Relaxed structures: Co

Films of Co with (111) faces were cut to different thicknesses. Each has the bulk's composition, and bare surfaces. The in-plane lattice was held at the bulk's, and all atoms relaxed.

The (111) surface of Co (Fm-3m), 6.1 Å film, spin-polarized, relaxed in RPBE (GPAW):
3
Lattice="2.5179 0 0 -1.2589 2.1805 0 0 0 17.0587" pbc="T T F"
Co 1.259 0.727 6.51
Co 0 1.454 8.529
Co 0 0 10.549

The (111) surface of Co (Fm-3m), 10.1 Å film, spin-polarized, relaxed in PBE (VASP):
5
Lattice="2.4876 0 0 -1.2438 2.1544 0 0 0 21.1173" pbc="T T F"
Co 1.244 0.718 6.539
Co 0 1.436 8.508
Co 0 0 10.559
Co 1.244 0.718 12.609
Co 0 1.436 14.578

The (111) surface of Co (Fm-3m), 10.1 Å film, spin-polarized, relaxed in RPBE (GPAW):
5
Lattice="2.5179 0 0 -1.2589 2.1805 0 0 0 21.1173" pbc="T T F"
Co 1.259 0.727 6.489
Co 0 1.454 8.482
Co 0 0 10.559
Co 1.259 0.727 12.636
Co 0 1.454 14.628

The (111) surface of Co (Fm-3m), 14.2 Å film, spin-polarized, relaxed in RPBE (GPAW):
7
Lattice="2.5179 0 0 -1.2589 2.1805 0 0 0 25.1759" pbc="T T F"
Co 1.259 0.727 6.466
Co 0 1.454 8.455
Co 0 0 10.541
Co 1.259 0.727 12.588
Co 0 1.454 14.635
Co 0 0 16.721
Co 1.259 0.727 18.71

The (111) surface of Co (Fm-3m), 18.3 Å film, spin-polarized, relaxed in RPBE (GPAW):
9
Lattice="2.5179 0 0 -1.2589 2.1805 0 0 0 29.2346" pbc="T T F"
Co 1.259 0.727 6.437
Co 0 1.454 8.425
Co 0 0 10.515
Co 1.259 0.727 12.558
Co 0 1.454 14.617
Co 0 0 16.677
Co 1.259 0.727 18.72
Co 0 1.454 20.809
Co 0 0 22.797
